Relaxed structures: FeNi2Ge

The amount of Bi in FeNi2Ge was varied, by putting it in place of one Ge atom in cells of 32 and 16 atoms. In each cell the atoms and the lattice relaxed.

FeNi2Ge (P4/mmm), spin-polarized, not the ground state, relaxed in PBEsol:
{"group": "P4/mmm", "cell": {"a": 3.531, "c": 3.586}, "sites": [["Fe", "1c", 0.5, 0.5, 0], ["Ge", "1a", 0, 0, 0], ["Ni", "2e", 0, 0.5, 0.5]]}

Bi substituting for Ge in FeNi2Ge (P4/mmm), 12.5% Bi, spin-polarized, not the ground state, relaxed in PBEsol:
{"group": "I4/mmm", "cell": {"a": 10.095, "c": 7.21}, "sites": [["Bi", "2a", 0, 0, 0], ["Fe", "8i", 0, 0.2592, 0], ["Fe", "8j", 0, 0.2526, 0.5], ["Ge", "2b", 0, 0, 0.5], ["Ge", "4c", 0, 0.5, 0], ["Ge", "8h", 0.2479, 0.2479, 0], ["Ni", "16k", 0.124, 0.376, 0.25], ["Ni", "16m", 0.1298, 0.1298, 0.2596]]}

Bi substituting for Ge in FeNi2Ge (P4/mmm), 25% Bi, spin-polarized, not the ground state, relaxed in PBEsol:
{"group": "I4/mmm", "cell": {"a": 7.218, "c": 7.249}, "sites": [["Bi", "2a", 0, 0, 0], ["Fe", "8h", 0.2408, 0.2408, 0.5], ["Ge", "2b", 0, 0, 0.5], ["Ge", "4c", 0, 0.5, 0], ["Ni", "16n", 0, 0.2582, 0.2553]]}
